Relaxed structures: Ga3AlO6

One point defect at a time was put into Ga3AlO6: O vacancy (site 5 of 6); Li interstitial. The perfect cell has 30 atoms. Its lattice was held, and the atoms relaxed.

Ga3AlO6 (Cm), relaxed in PBEsol (VASP):
{"group": "Cm", "cell": {"a": 12.197, "b": 3.025, "c": 5.768, "beta": 103.58}, "sites": [["Al", "2a", 0.0897, 0, 0.7936], ["Ga", "2a", 0.1582, 0.5, 0.3132], ["Ga", "2a", 0.3427, 0, 0.6852], ["Ga", "2a", 0.4098, 0.5, 0.2042], ["O", "2a", 0.0094, 0.5, 0.7483], ["O", "2a", 0.161, 0, 0.1006], ["O", "2a", 0.1712, 0, 0.5687], ["O", "2a", 0.3263, 0.5, 0.4369], ["O", "2a", 0.3354, 0.5, 0.8901], ["O", "2a", 0.4961, 0, 0.2592]]}

A neutral O vacancy (site 5 of 6) in Ga3AlO6 (Cm), 30-atom cell, relaxed in PBEsol (VASP):
29
Lattice="-1.3644 3.0247 5.6038 -4.7342 1.5124 -5.6151 -6.0986 -4.5371 -0.0113" pbc="T T T"
O -5.134 0.035 -4.135
Ga -9.385 -1.497 -3.839
O -7.443 -1.521 -3.089
O -9.502 -0.037 -2.361
O -3.403 1.549 -2.385
Ga -7.529 -3.116 -1.911
Ga -7.609 -0.046 -1.65
O -5.629 -0.019 -1.394
O -5.641 3.012 -1.42
Al -10.854 -0.003 -1.164
Al -4.73 1.503 -1.156
Al -4.691 -1.515 -1.136
O -1.823 0.01 -0.647
O -7.939 1.538 -0.585
O -4.248 -1.519 0.589
O -10.391 0.017 0.557
O -4.265 1.508 0.556
Ga -7.554 -1.464 0.749
Ga -1.388 0.046 1.146
Ga -7.45 1.518 1.188
O -6.545 -2.946 1.403
O -6.509 -0.029 1.469
Ga -4.586 3.02 1.737
Ga -4.608 -0.008 1.766
O -8.799 -1.522 2.35
O -2.722 -0.024 2.466
O -4.782 1.51 3.188
Ga -2.835 1.494 3.802
O -7.006 0.018 4.201

A neutral Li interstitial in Ga3AlO6 (Cm), 30-atom cell, relaxed in PBEsol (VASP):
31
Lattice="-1.3644 3.0247 5.6038 -4.7342 1.5124 -5.6151 -6.0986 -4.5371 -0.0113" pbc="T T T"
O -5.106 0.026 -4.09
Ga -9.34 -1.491 -3.797
O -7.429 -1.52 -3.184
O -3.403 1.543 -2.405
O -9.558 -0.01 -2.309
Ga -7.359 -0.01 -1.909
Ga -7.617 -3 -1.76
O -5.693 -2.959 -1.415
O -5.531 -0.005 -1.386
O -5.697 2.965 -1.417
Al -4.67 -1.531 -1.109
Al -4.676 1.529 -1.129
O -7.897 -1.447 -0.606
O -1.837 0.003 -0.615
O -7.882 1.444 -0.6
Li -8.939 0.009 -0.251
O -10.513 0.01 0.498
O -4.236 -1.534 0.608
O -4.241 1.525 0.587
Ga -1.367 0.007 1.142
Ga -7.422 -1.533 1.186
Ga -7.368 1.519 1.176
O -6.476 -3.039 1.493
O -6.438 -0.019 1.497
Ga -4.563 -0.009 1.785
Ga -4.58 3.022 1.777
O -8.813 -1.489 2.447
O -2.7 -0.013 2.457
O -4.766 1.488 3.218
Ga -2.891 1.49 3.865
Al -6.303 -1.51 4.369
